Computed properties of MgHfSi2O7 (C2)

This crystal was modelled from CdSnSi2O7 (C2; itself made from In2Ge2O7 by substitution) by replacing Cd by Mg, then replacing Sn by Hf.

The geometry is from PBE (our DFT code, 420 eV cutoff) under symmetry constraints. Single-point runs followed with the hybrid HSE06@PBE (GPAW). Values from the machine-learned potential MACE-MPA-0 follow a separate relaxation.

Computing times, on virtual CPUs of a shared Intel Xeon (Granite Rapids) server
Method | k-points | One run
PBE (our DFT code) | 5×5×6 | 93 s on 1 CPU
r2SCAN+D3(BJ) (our DFT code) | 5×5×6 | 78 s on 1 CPU
HSE06@PBE (GPAW) | 3×3×3 | not given
MACE-MPA-0 | n/a | under 1 s on 1 CPU
One run is the wall time to compute the 11-atom cell from scratch, at fixed geometry with those k-points, plus any analysis of its bands, orbitals and charges, which differs between methods.

The crystal is monoclinic, C2 (No. 5), with a = 6.579 Å, b = 8.513 Å, c = 4.761 Å, β = 103.7°. Its sites are O 4c (0.215, 0.840, 0.220), 4c (0.244, 0.156, 0.205), 2b (0, 0.028, 1/2), 4c (0.106, 0.494, 0.281); Si 4c (0.220, 0.003, 0.408); Mg 2a (0, 0.305, 0); Hf 2a (0, 0.683, 0). Hf has 6 O at 2.05 to 2.15 Å; Mg has 6 O at 2.09 to 2.37 Å; Si has 4 O at 1.62 to 1.65 Å.

Property | Method and value
Band gap (eV) | PBE gives 4.86, HSE06@PBE gives 6.64
Formation energy (eV/atom) | PBE gives −2.970, MACE-MPA-0 gives −3.173
Volume per atom (Å³) | PBE gives 11.78, MACE-MPA-0 gives 11.81
Bulk modulus (GPa) | PBE gives 141
Harmonic-mean electron mass (m_e) | PBE gives 0.622
Harmonic-mean hole mass (m_e) | PBE gives 2.59

In PBE the gap is direct; the valence edge is mainly O p.

At 0 K, PBE finds no imaginary vibration at the zone centre, though MACE-MPA-0 finds it unstable, with imaginary vibration at the zone centre (down to 32i cm⁻¹).